Relaxed structures: Mo3ReS8

One point defect at a time was put into Mo3ReS8: S vacancy (site 2 of 4); Re-on-Mo antisite (site 1 of 3). The perfect cell has 24 atoms. Its lattice was held, and the atoms relaxed.

A neutral S vacancy (site 2 of 4) in Mo3ReS8 (Pmm2), 24-atom cell, relaxed in PBE+D3(BJ) (VASP):
23
Lattice="-6.2676 0 0 3.1338 0 5.45 0 12.0474 0" pbc="T T T"
Mo -4.701 0.006 0.909
Mo -1.567 0.012 0.91
S -1.567 4.459 0.914
S -4.701 7.561 0.868
S -1.567 7.552 0.916
S -3.137 1.579 1.818
S 0.004 1.579 1.818
Mo -3.169 6.018 1.816
Mo 0.035 6.018 1.816
S -3.132 10.488 1.82
S -0.002 10.488 1.82
Mo -3.134 0.011 3.635
Mo 0 0.011 3.635
S -3.151 7.563 3.612
S 0.017 7.563 3.612
S -3.133 4.474 3.666
S -0.001 4.474 3.666
S -1.567 1.579 4.547
S 1.567 1.58 4.544
Re -1.567 6.077 4.501
S -1.567 10.488 4.542
S 1.567 10.492 4.545
Re 1.567 6.006 4.556

A neutral Re-on-Mo antisite (site 1 of 3) in Mo3ReS8 (Pmm2), 24-atom cell, relaxed in PBE+D3(BJ) (VASP):
{"group": "Amm2", "cell": {"a": 12.047, "b": 6.268, "c": 10.9}, "sites": [["Mo", "2a", 0, 0, 0.3339], ["Mo", "2a", 0, 0, 0.834], ["Mo", "2b", 0.5, 0, 0.6555], ["Mo", "4d", 0, 0.2499, 0.0836], ["Re", "2b", 0.5, 0, 0.1502], ["Re", "4e", 0.5, 0.2447, 0.9304], ["S", "4c", 0.13, 0, 0.6674], ["S", "4c", 0.13, 0, 0.1674], ["S", "4c", 0.3744, 0, 0.8309], ["S", "4c", 0.3799, 0, 0.3295], ["S", "8f", 0.1304, 0.2499, 0.4171], ["S", "8f", 0.3617, 0.2497, 0.585]]}
